Relaxed structures: CdZnSe2

In CdZnSe2, every Se atom was replaced by S or Te. Each began in the structure of CdZnSe2, and the atoms and the lattice relaxed within its symmetry.

CdZnS2 (P3m1), relaxed in LDA (Quantum ESPRESSO):
{"group": "P3m1", "cell": {"a": 3.888, "c": 6.465}, "sites": [["Cd", "1c", "2/3", "1/3", 0.008], ["S", "1a", 0, 0, 0.8529], ["S", "1c", "2/3", "1/3", 0.3919], ["Zn", "1a", 0, 0, 0.4989]]}

CdZnTe2 (P3m1), relaxed in LDA (Quantum ESPRESSO):
{"group": "P3m1", "cell": {"a": 4.371, "c": 7.252}, "sites": [["Cd", "1c", "2/3", "1/3", 0.0069], ["Te", "1a", 0, 0, 0.8579], ["Te", "1c", "2/3", "1/3", 0.3886], ["Zn", "1a", 0, 0, 0.4984]]}

CdZnS2 (P3m1), held on the lattice of CdZnSe2, relaxed in PBEsol (VASP):
{"group": "P3m1", "cell": {"a": 4.128, "c": 6.839}, "sites": [["Cd", "1c", "2/3", "1/3", 0.0021], ["S", "1a", 0, 0, 0.8565], ["S", "1c", "2/3", "1/3", 0.3904], ["Zn", "1a", 0, 0, 0.5027]]}

CdZnS2 (P3m1), held on the lattice of CdZnSe2, relaxed in LDA (Quantum ESPRESSO):
{"group": "P3m1", "cell": {"a": 4.074, "c": 6.763}, "sites": [["Cd", "1c", "2/3", "1/3", 0.0029], ["S", "1a", 0, 0, 0.856], ["S", "1c", "2/3", "1/3", 0.3903], ["Zn", "1a", 0, 0, 0.5025]]}
